Relaxed structures: CdO

Films of CdO with (11-20) faces were cut to different thicknesses. Each has the bulk's composition, and bare surfaces. The in-plane lattice was held at the bulk's, and all atoms relaxed.

The (11-20) surface of CdO (P63mc), 3.6 Å film, relaxed in PBEsol (Quantum ESPRESSO):
8
Lattice="5.6696 0 0 0 6.2959 0 0 0 14.8188" pbc="T T F"
O 3.883 1.575 6.796
O 1.048 4.721 6.796
Cd 5.3 0.001 7.405
Cd 2.465 3.147 7.414
Cd 5.3 3.149 7.414
Cd 2.465 6.295 7.405
O 1.048 1.573 8.023
O 3.883 4.723 8.023

The (11-20) surface of CdO (P63mc), 5.5 Å film, relaxed in PBEsol (Quantum ESPRESSO):
12
Lattice="5.6696 0 0 0 6.2959 0 0 0 16.6377" pbc="T T F"
O 3.535 1.16 6.48
O 0.7 5.136 6.48
Cd 5.585 0.782 6.7
Cd 2.75 5.514 6.7
O 0.717 2.019 8.319
Cd 2.922 2.189 8.319
Cd 0.087 4.107 8.319
O 3.552 4.277 8.319
Cd 5.585 0.782 9.937
Cd 2.75 5.514 9.937
O 3.535 1.16 10.158
O 0.7 5.136 10.158

The (11-20) surface of CdO (P63mc), 7.3 Å film, relaxed in PBEsol (Quantum ESPRESSO):
16
Lattice="5.6696 0 0 0 6.2959 0 0 0 18.4565" pbc="T T F"
O 3.528 1.132 6.454
O 0.693 5.164 6.454
Cd 5.581 0.799 6.767
Cd 2.746 5.497 6.767
Cd 2.896 2.167 8.242
Cd 0.061 4.129 8.242
O 0.693 2.045 8.355
O 3.527 4.251 8.355
O 3.527 1.103 10.101
O 0.693 5.193 10.101
Cd 0.061 0.981 10.214
Cd 2.896 5.315 10.214
Cd 2.746 2.349 11.689
Cd 5.581 3.947 11.689
O 0.693 2.016 12.003
O 3.528 4.28 12.003
